MnZn5O6 (P3m1)

The starting structure is that of ZnO (P6_3mc), with 1/6 of the Zn replaced by Mn in one ordered arrangement.

Method
The geometry is from PBEsol (VASP, 520 eV cutoff) under symmetry constraints. Values from the machine-learned potential PET-OMat-S follow a separate relaxation.

Computing times, on virtual CPUs of a shared server
Method | k-points | One run
PBEsol (VASP) | 11×11×2 | 2.5 min on 6 CPUs
PET-OMat-S | n/a | under 1 s on 1 CPU
One run is the wall time to compute the 12-atom cell from scratch, at fixed geometry with those k-points, plus any analysis of its bands, orbitals and charges, which differs between methods.

The density of states is a broadened average over interpolated bands, and can be 20% or more from the value at the Fermi level itself. PBEsol often misses the gap of magnetic compounds like this one. The formation energy's elemental references include antiferromagnetic fcc Mn. The spins were started parallel, and another order may lie lower.

Structure
The crystal is trigonal (P3m1). Its primitive cell in extended XYZ format, in Å:
12
Lattice="3.2562 0 0 -1.6281 2.82 0 0 0 15.7655" pbc="T T T"
O 0 0 4.597
O 1.628 0.94 1.995
O 0 0 9.909
O 1.628 0.94 7.193
O 0 0 15.152
O 1.628 0.94 12.537
Mn 0 0 7.897
Zn 0 0 2.599
Zn 1.628 0.94 0.007
Zn 1.628 0.94 5.187
Zn 0 0 13.174
Zn 1.628 0.94 10.572

Properties
Property | PBEsol | PET-OMat-S
Formation energy (eV/atom) | −1.442 | n/a
Spin moment per atom (μB) | 0.41 | n/a
Volume per atom (Å³) | 12.06 | 12.71
Bulk modulus (GPa) | n/a | 123
Density of states within 0.4 eV of E_F (states/eV per atom) | 0.06 | n/a

It has no band gap in PBEsol, and the states at the Fermi level are mainly Mn d and O p.

Stability
At 0 K, PET-OMat-S finds no imaginary vibration in a supercell of 48 atoms.